Relaxed structures: Cd2Zn2SeTe3

In Cd2Zn2SeTe3, one Se atom in 4 was replaced by P, S or As. All runs used one cell of 32 atoms, in which the atoms and the lattice relaxed.

P substituting for Se in Cd2Zn2SeTe3 (R3m), 1 in 4, relaxed in PBE:
{"group": "R3m", "cell": {"a": 8.83, "c": 43.858}, "sites": [["Cd", "3a", 0, 0, 0.4984], ["Cd", "3a", 0, 0, 0.7566], ["Cd", "9b", 0.0198, 0.5099, 0.4981], ["Cd", "9b", 0.1678, 0.3357, 0.0865], ["P", "3a", 0, 0, 0.8132], ["Se", "9b", 0.003, 0.5015, 0.8133], ["Te", "3a", 0, 0, 0.0594], ["Te", "3a", 0, 0, 0.3121], ["Te", "3a", 0, 0, 0.5643], ["Te", "9b", 0.1667, 0.3334, 0.6452], ["Te", "9b", 0.1671, 0.3343, 0.8976], ["Te", "9b", 0.1686, 0.3373, 0.3925], ["Zn", "3a", 0, 0, 0.2507], ["Zn", "3a", 0, 0, 0.9985], ["Zn", "9b", 0.1668, 0.3335, 0.3317], ["Zn", "9b", 0.1673, 0.3346, 0.5838]]}

S substituting for Se in Cd2Zn2SeTe3 (R3m), 1 in 4, relaxed in PBE:
{"group": "R3m", "cell": {"a": 8.873, "c": 43.577}, "sites": [["Cd", "3a", 0, 0, 0.2457], ["Cd", "3a", 0, 0, 0.5011], ["Cd", "9b", 0.0008, 0.5004, 0.2482], ["Cd", "9b", 0.171, 0.342, 0.8347], ["S", "3a", 0, 0, 0.1868], ["Se", "9b", 0.1672, 0.3343, 0.5203], ["Te", "3a", 0, 0, 0.4354], ["Te", "3a", 0, 0, 0.6878], ["Te", "3a", 0, 0, 0.9405], ["Te", "9b", 0.0001, 0.5, 0.6877], ["Te", "9b", 0.003, 0.5015, 0.9401], ["Te", "9b", 0.1672, 0.3343, 0.769], ["Zn", "3a", 0, 0, 0.0016], ["Zn", "3a", 0, 0, 0.7495], ["Zn", "9b", 0.0006, 0.5003, 0.0015], ["Zn", "9b", 0.1667, 0.3334, 0.0824]]}

As substituting for Se in Cd2Zn2SeTe3 (R3m), 1 in 4, spin-polarized, relaxed in PBE:
{"group": "R3m", "cell": {"a": 8.855, "c": 43.95}, "sites": [["As", "3a", 0, 0, 0.1871], ["Cd", "3a", 0, 0, 0.2455], ["Cd", "3a", 0, 0, 0.5012], ["Cd", "9b", 0.0016, 0.5008, 0.2472], ["Cd", "9b", 0.172, 0.3439, 0.8345], ["Se", "9b", 0.1674, 0.3348, 0.5203], ["Te", "3a", 0, 0, 0.4355], ["Te", "3a", 0, 0, 0.6878], ["Te", "3a", 0, 0, 0.9406], ["Te", "9b", 0.0001, 0.5, 0.688], ["Te", "9b", 0.0015, 0.5007, 0.4353], ["Te", "9b", 0.0016, 0.5008, 0.9411], ["Zn", "3a", 0, 0, 0.0015], ["Zn", "3a", 0, 0, 0.7488], ["Zn", "9b", 0.0009, 0.5004, 0.7493], ["Zn", "9b", 0.1667, 0.3334, 0.3351]]}
